Relaxed structures: LaPd2Sb2

In LaPd2Sb2, every La atom was replaced by Sr or Y. Each began in the structure of LaPd2Sb2, and the atoms and the lattice relaxed within its symmetry.

SrPd2Sb2 (P4/nmm), relaxed in PBE (Quantum ESPRESSO):
{"group": "P4/nmm", "origin": 2, "cell": {"a": 4.717, "c": 10.801}, "sites": [["Pd", "2a", 0.25, 0.75, 0], ["Pd", "2c", 0.25, 0.25, 0.6285], ["Sb", "2b", 0.25, 0.75, 0.5], ["Sb", "2c", 0.25, 0.25, 0.8746], ["Sr", "2c", 0.25, 0.25, 0.2398]]}

YPd2Sb2 (P4/nmm), relaxed in r2SCAN (VASP):
{"group": "P4/nmm", "origin": 2, "cell": {"a": 4.434, "c": 11.23}, "sites": [["Pd", "2a", 0.25, 0.75, 0], ["Pd", "2c", 0.25, 0.25, 0.6389], ["Sb", "2b", 0.25, 0.75, 0.5], ["Sb", "2c", 0.25, 0.25, 0.8669], ["Y", "2c", 0.25, 0.25, 0.2187]]}

SrPd2Sb2 (P4/nmm), held on the lattice of LaPd2Sb2, relaxed in r2SCAN (VASP):
{"group": "P4/nmm", "origin": 2, "cell": {"a": 4.696, "c": 10.416}, "sites": [["Pd", "2a", 0.25, 0.75, 0], ["Pd", "2c", 0.25, 0.25, 0.6246], ["Sb", "2b", 0.25, 0.75, 0.5], ["Sb", "2c", 0.25, 0.25, 0.875], ["Sr", "2c", 0.25, 0.25, 0.2421]]}

SrPd2Sb2 (P4/nmm), held on the lattice of LaPd2Sb2, relaxed in PBE (Quantum ESPRESSO):
{"group": "P4/nmm", "origin": 2, "cell": {"a": 4.716, "c": 10.527}, "sites": [["Pd", "2a", 0.25, 0.75, 0], ["Pd", "2c", 0.25, 0.25, 0.6266], ["Sb", "2b", 0.25, 0.75, 0.5], ["Sb", "2c", 0.25, 0.25, 0.8752], ["Sr", "2c", 0.25, 0.25, 0.2411]]}
